Relaxed structures: ScGaO3

Shear strain was applied to ScGaO3 between [001] and [010]. The strain is the decrease of the right angle between them, in hundredths of a radian. Indices refer to the conventional cell of the ordered crystal (C2/m). Only the atoms relaxed in the strained cells.

ScGaO3 (C2/m), +1.12% shear strain between [001] and [010], relaxed in PBEsol (VASP):
{"group": "P-1", "cell": {"a": 3.165, "b": 5.942, "c": 6.59, "alpha": 101.82, "beta": 103.76, "gamma": 90.64}, "sites": [["Ga", "2i", 0.088, 0.7896, 0.1792], ["O", "2i", 0.1538, 0.0948, 0.3158], ["O", "2i", 0.1743, 0.5672, 0.3449], ["O", "2i", 0.4911, 0.2552, 0.9787], ["Sc", "2i", 0.3446, 0.6897, 0.6884]]}

ScGaO3 (C2/m), +2.25% shear strain between [001] and [010], relaxed in PBEsol (VASP):
{"group": "P-1", "cell": {"a": 3.165, "b": 5.942, "c": 6.586, "alpha": 101.67, "beta": 103.63, "gamma": 91.29}, "sites": [["Ga", "2i", 0.0862, 0.7895, 0.1791], ["O", "2i", 0.1498, 0.0947, 0.3157], ["O", "2i", 0.1761, 0.5672, 0.3449], ["O", "2i", 0.4931, 0.2553, 0.9788], ["Sc", "2i", 0.3448, 0.6898, 0.6883]]}

ScGaO3 (C2/m), +3.38% shear strain between [001] and [010], relaxed in PBEsol (VASP):
{"group": "P-1", "cell": {"a": 3.165, "b": 5.942, "c": 6.582, "alpha": 101.52, "beta": 103.5, "gamma": 91.94}, "sites": [["Ga", "2i", 0.0842, 0.7892, 0.1789], ["O", "2i", 0.1455, 0.0944, 0.3155], ["O", "2i", 0.1778, 0.5673, 0.345], ["O", "2i", 0.4952, 0.2555, 0.979], ["Sc", "2i", 0.3452, 0.69, 0.6882]]}
